Relaxed structures: CaGaGeH

Biaxial strain was applied to CaGaGeH in the (0001) plane. Positive strain is tensile. The atoms and the rest of the lattice relaxed, so that the only stress is the imposed one.

CaGaGeH (P3m1), relaxed in PBEsol (GPAW):
{"group": "P3m1", "cell": {"a": 4.119, "c": 4.676}, "sites": [["Ca", "1b", "1/3", "2/3", 0.9953], ["Ga", "1a", 0, 0, 0.5606], ["Ge", "1c", "2/3", "1/3", 0.422], ["H", "1a", 0, 0, 0.9409]]}

CaGaGeH (P3m1), -1% biaxial strain in the (0001) plane, relaxed in PBE (VASP) (doubtful):
{"group": "P3m1", "cell": {"a": 4.113, "c": 4.821}, "sites": [["Ca", "1b", "1/3", "2/3", 0.9998], ["Ga", "1a", 0, 0, 0.5653], ["Ge", "1c", "2/3", "1/3", 0.4249], ["H", "1a", 0, 0, 0.9287]]}

CaGaGeH (P3m1), -1% biaxial strain in the (0001) plane, relaxed in r2SCAN (GPAW):
{"group": "P3m1", "cell": {"a": 4.078, "c": 4.815}, "sites": [["Ca", "1b", "1/3", "2/3", 0.0008], ["Ga", "1a", 0, 0, 0.5625], ["Ge", "1c", "2/3", "1/3", 0.428], ["H", "1a", 0, 0, 0.9275]]}

CaGaGeH (P3m1), -1% biaxial strain in the (0001) plane, relaxed in LDA (SIESTA):
{"group": "P3m1", "cell": {"a": 4.029, "c": 4.612}, "sites": [["Ca", "1b", "1/3", "2/3", 0.9954], ["Ga", "1a", 0, 0, 0.5652], ["Ge", "1c", "2/3", "1/3", 0.4188], ["H", "1a", 0, 0, 0.9394]]}

CaGaGeH (P3m1), +1% biaxial strain in the (0001) plane, relaxed in PBE (VASP) (doubtful):
{"group": "P3m1", "cell": {"a": 4.197, "c": 4.764}, "sites": [["Ca", "1b", "1/3", "2/3", 0.9995], ["Ga", "1a", 0, 0, 0.564], ["Ge", "1c", "2/3", "1/3", 0.4245], ["H", "1a", 0, 0, 0.9307]]}

CaGaGeH (P3m1), +1% biaxial strain in the (0001) plane, relaxed in r2SCAN (GPAW):
{"group": "P3m1", "cell": {"a": 4.16, "c": 4.761}, "sites": [["Ca", "1b", "1/3", "2/3", 0.0004], ["Ga", "1a", 0, 0, 0.5611], ["Ge", "1c", "2/3", "1/3", 0.4282], ["H", "1a", 0, 0, 0.9291]]}

CaGaGeH (P3m1), +1% biaxial strain in the (0001) plane, relaxed in LDA (SIESTA):
{"group": "P3m1", "cell": {"a": 4.11, "c": 4.553}, "sites": [["Ca", "1b", "1/3", "2/3", 0.9948], ["Ga", "1a", 0, 0, 0.5631], ["Ge", "1c", "2/3", "1/3", 0.4188], ["H", "1a", 0, 0, 0.942]]}

CaGaGeH (P3m1), +2% biaxial strain in the (0001) plane, relaxed in PBE (VASP) (doubtful):
{"group": "P3m1", "cell": {"a": 4.238, "c": 4.737}, "sites": [["Ca", "1b", "1/3", "2/3", 0.9994], ["Ga", "1a", 0, 0, 0.5635], ["Ge", "1c", "2/3", "1/3", 0.4241], ["H", "1a", 0, 0, 0.9318]]}

CaGaGeH (P3m1), +2% biaxial strain in the (0001) plane, relaxed in PBEsol (GPAW):
{"group": "P3m1", "cell": {"a": 4.202, "c": 4.613}, "sites": [["Ca", "1b", "1/3", "2/3", 0.995], ["Ga", "1a", 0, 0, 0.5585], ["Ge", "1c", "2/3", "1/3", 0.4217], ["H", "1a", 0, 0, 0.9435]]}

CaGaGeH (P3m1), +2% biaxial strain in the (0001) plane, relaxed in r2SCAN (GPAW):
{"group": "P3m1", "cell": {"a": 4.201, "c": 4.735}, "sites": [["Ca", "1b", "1/3", "2/3", 0.0004], ["Ga", "1a", 0, 0, 0.5606], ["Ge", "1c", "2/3", "1/3", 0.4279], ["H", "1a", 0, 0, 0.9299]]}

CaGaGeH (P3m1), +2% biaxial strain in the (0001) plane, relaxed in LDA (SIESTA):
{"group": "P3m1", "cell": {"a": 4.151, "c": 4.523}, "sites": [["Ca", "1b", "1/3", "2/3", 0.9945], ["Ga", "1a", 0, 0, 0.5622], ["Ge", "1c", "2/3", "1/3", 0.4185], ["H", "1a", 0, 0, 0.9436]]}

CaGaGeH (P3m1), +2% biaxial strain in the (0001) plane, other dimensions held, relaxed in PBE (VASP) (doubtful):
{"group": "P3m1", "cell": {"a": 4.238, "c": 4.792}, "sites": [["Ca", "1b", "1/3", "2/3", 0.0004], ["Ga", "1a", 0, 0, 0.564], ["Ge", "1c", "2/3", "1/3", 0.4252], ["H", "1a", 0, 0, 0.9292]]}

CaGaGeH (P3m1), +2% biaxial strain in the (0001) plane, other dimensions held, relaxed in r2SCAN (GPAW):
{"group": "P3m1", "cell": {"a": 4.201, "c": 4.788}, "sites": [["Ca", "1b", "1/3", "2/3", 0.0015], ["Ga", "1a", 0, 0, 0.5611], ["Ge", "1c", "2/3", "1/3", 0.4287], ["H", "1a", 0, 0, 0.9275]]}

CaGaGeH (P3m1), +2% biaxial strain in the (0001) plane, other dimensions held, relaxed in LDA (SIESTA):
{"group": "P3m1", "cell": {"a": 4.151, "c": 4.583}, "sites": [["Ca", "1b", "1/3", "2/3", 0.9959], ["Ga", "1a", 0, 0, 0.5631], ["Ge", "1c", "2/3", "1/3", 0.4194], ["H", "1a", 0, 0, 0.9404]]}
